Magnetic moments of GdNi2Ge (P63/mmc)

The starting structure is that of ErRh2Si (P63/mmc), with Er replaced by Gd, Si replaced by Ge, and Rh replaced by Ni.

VASP relaxed the atoms and the lattice in PBE+U, with PBE PAW potentials (Ni_pv, Ge_d, Gd), a 520 eV cutoff, Gaussian smearing of 0.1 eV, U = 6 eV on Gd f and 6×6×2 k-points along the computed cell's own vectors. The spins are collinear and spin–orbit coupling is left out, so no moment has an orbital part. An atom's moment is the part within a sphere round it, so the atoms' moments needn't add up to the cell's. In a test, a search of spin orders like the one below ended with antiparallel spins for three in four known antiferromagnets, and with parallel ones for seven in eight ferromagnets.

Computing times, on virtual CPUs of a shared Intel Xeon server
Method | k-points | Work | Runs | Total CPU time
PBE+U (VASP) | 6×6×2 | 1 cell of 24 atoms, relaxed | 5 | 51 h
A total includes any relaxation, mostly from another method's geometry, and further runs for band edges, spin states, other properties or references, whose cells and meshes can differ.

The PBE+U formation energy is against the pure elements, each relaxed by the same method, and has no fitted corrections. In a test on known compounds, such values lay typically 0.05 eV per atom from measured enthalpies, and over 0.18 in one case of ten. It doesn't show whether the crystal is stable against other compounds.

Property | Method and value
Net spin moment of the 24-atom cell | PBE+U gives 43.83 μB
Formation energy | PBE+U gives −0.511 eV/atom
Volume | PBE+U gives 15.79 Å³ per atom

In PBE+U the state given has parallel spins, and no gap or one of under 0.1 eV. Its spins started with sizes of 1.5 μB on Ni and 7 μB on Gd. The crystal was first relaxed from a start with the spin of Gd opposed to those of the 3d metals, and two other patterns of signs were then tried at that geometry. The first state is the one given. The nearest other had antiparallel spins that cancel, and lay 8 meV per atom of Gd above it. So small a difference leaves the true order open. The relaxation kept the symmetry of the atoms and their starting spins. Any distortions of under 0.02 Å were then averaged out.

The crystal is hexagonal (P63/mmc). Its 24-atom cell in fractional coordinates:
a, b, c = 5.274, 5.274, 15.733 Å; α, β, γ = 90°, 90°, 120°
Ni 0.3357 0.1679 0.6301
Ni 0.6643 0.8321 0.3699
Ni 0.8321 0.1679 0.6301
Ni 0.6643 0.8321 0.1301
Ni 0.1679 0.8321 0.3699
Ni 0.3357 0.1679 0.8699
Ni 0.8321 0.6643 0.6301
Ni 0.1679 0.8321 0.1301
Ni 0.1679 0.3357 0.3699
Ni 0.8321 0.1679 0.8699
Ni 0.1679 0.3357 0.1301
Ni 0.8321 0.6643 0.8699
Ge 0 0 0.75
Ge 0 0 0.25
Ge 0.6667 0.3333 0.75
Ge 0.3333 0.6667 0.25
Ge 0 0 0.5
Ge 0 0 0
Gd 0.6667 0.3333 0.0395
Gd 0.3333 0.6667 0.9605
Gd 0.3333 0.6667 0.5395
Gd 0.6667 0.3333 0.4605
Gd 0.6667 0.3333 0.25
Gd 0.3333 0.6667 0.75

Spin moments in μB, in the same order of atoms:
PBE+U: 0.00 0.00 0.00 0.00 0.00 0.00 0.00 0.00 0.00 0.00 0.00 0.00 0.01 0.01 0.00 0.00 −0.01 −0.01 6.94 6.94 6.94 6.94 6.94 6.94